Relaxed structures: Cs2AgAlCl6

In Cs2AgAlCl6, one Al atom in 4 was replaced by Ge or Sn. All runs used one cell of 40 atoms, in which the atoms and the lattice relaxed.

Cs2AgAlCl6 (Fm-3m), relaxed in r2SCAN:
{"group": "Fm-3m", "cell": {"a": 10.233}, "sites": [["Ag", "4b", 0, 0, 0.5], ["Al", "4a", 0, 0, 0], ["Cl", "24e", 0, 0, 0.2299], ["Cs", "8c", 0.25, 0.25, 0.25]]}

Ge substituting for Al in Cs2AgAlCl6 (Fm-3m), 1 in 4, spin-polarized, relaxed in r2SCAN:
{"group": "Pm-3m", "cell": {"a": 10.271}, "sites": [["Ag", "1b", 0.5, 0.5, 0.5], ["Ag", "3d", 0, 0, 0.5], ["Al", "3c", 0, 0.5, 0.5], ["Cl", "6e", 0, 0, 0.2442], ["Cl", "6f", 0.2301, 0.5, 0.5], ["Cl", "12h", 0, 0.2715, 0.5], ["Cs", "8g", 0.2512, 0.2512, 0.2512], ["Ge", "1a", 0, 0, 0]]}

Ge substituting for Al in Cs2AgAlCl6 (Fm-3m), 1 in 4, spin-polarized, relaxed in PBEsol:
{"group": "Pm-3m", "cell": {"a": 10.135}, "sites": [["Ag", "1b", 0.5, 0.5, 0.5], ["Ag", "3d", 0, 0, 0.5], ["Al", "3c", 0, 0.5, 0.5], ["Cl", "6e", 0, 0, 0.2471], ["Cl", "6f", 0.2325, 0.5, 0.5], ["Cl", "12h", 0, 0.2691, 0.5], ["Cs", "8g", 0.2513, 0.2513, 0.2513], ["Ge", "1a", 0, 0, 0]]}

Sn substituting for Al in Cs2AgAlCl6 (Fm-3m), 1 in 4, spin-polarized, relaxed in r2SCAN:
{"group": "Pm-3m", "cell": {"a": 10.348}, "sites": [["Ag", "1b", 0.5, 0.5, 0.5], ["Ag", "3d", 0, 0, 0.5], ["Al", "3c", 0, 0.5, 0.5], ["Cl", "6e", 0, 0, 0.2522], ["Cl", "6f", 0.2304, 0.5, 0.5], ["Cl", "12h", 0, 0.2737, 0.5], ["Cs", "8g", 0.2537, 0.2537, 0.2537], ["Sn", "1a", 0, 0, 0]]}

Sn substituting for Al in Cs2AgAlCl6 (Fm-3m), 1 in 4, spin-polarized, relaxed in PBEsol:
{"group": "Pm-3m", "cell": {"a": 10.218}, "sites": [["Ag", "1b", 0.5, 0.5, 0.5], ["Ag", "3d", 0, 0, 0.5], ["Al", "3c", 0, 0.5, 0.5], ["Cl", "6e", 0, 0, 0.2558], ["Cl", "6f", 0.2327, 0.5, 0.5], ["Cl", "12h", 0, 0.2714, 0.5], ["Cs", "8g", 0.2538, 0.2538, 0.2538], ["Sn", "1a", 0, 0, 0]]}
